Crystal record: Ba2SrCaS4 (Cmmm)

This crystal was derived from Sr3CaS4 (Cmmm) by replacing 66.7% of the Sr by Ba in an ordered pattern.

HSE06: hybrid DFT (VASP), gave the structure
r2SCAN: meta-GGA DFT (VASP), relaxed for itself
PET-OMat-S: machine-learned potential, relaxed for itself

Computing times, on virtual CPUs of a shared Intel Xeon server
Method | k-points | One run
HSE06 (VASP) | 2×2×4 | not given
r2SCAN (VASP) | 4×4×6 | not given
TPSS (Quantum ESPRESSO) | 4×4×6 | 4.5 min on 2 CPUs
PET-OMat-S | n/a | under 1 s on 1 CPU
One run is the wall time to compute the 8-atom cell from scratch, at fixed geometry with those k-points, plus any analysis of its bands, orbitals and charges, which differs between methods. Semilocal runs correct the energies, forces and stresses of HSE06 (VASP) for a coarse k-mesh, and a single run's time leaves them out.

The formation energy's elemental references include the S8 molecule. The HSE06 k-mesh is coarse, which can put its gap about 0.05 eV off.

Property | HSE06 | r2SCAN | PET-OMat-S
Band gap (eV) | 3.22 | 2.64 | n/a
Formation energy (eV/atom) | −2.227 | −2.369 | −2.045
Volume per atom (Å³) | 29.41 | 29.60 | 29.99
Bulk modulus (GPa) | 48 | 49 | 45
Shear modulus (GPa) | 30 | 30 | 28
Debye temperature from elasticity (K) | 303 | 304 | 294

In HSE06 the gap is direct; the valence edge is mainly S p; the conduction edge is mainly Ba d, Sr d and Ca d.

At 0 K, GAM in the program VASP finds no imaginary vibration at the zone centre. Its HSE06 energy of mixing from Sr3CaS4 and Ba3CaS4 in the Cmmm structure is +35 meV/atom.

The crystal is orthorhombic (Cmmm). Its primitive cell in POSCAR format:
Ba2SrCaS4
1.0
4.3663 -6.168 0
4.3663 6.168 0
0 0 4.3681
S Ca Sr Ba
4 1 1 2
Direct
0.2572 0.2572 0.5
0.7428 0.7428 0.5
0.7452 0.2548 0
0.2548 0.7452 0
0.5 0.5 0
0 0 0
0 0.5 0.5
0.5 0 0.5

Ba has 6 S at 3.08 to 3.09 Å; Sr has 6 S at 3.13 to 3.14 Å; Ca has 6 S at 3.02 to 3.04 Å.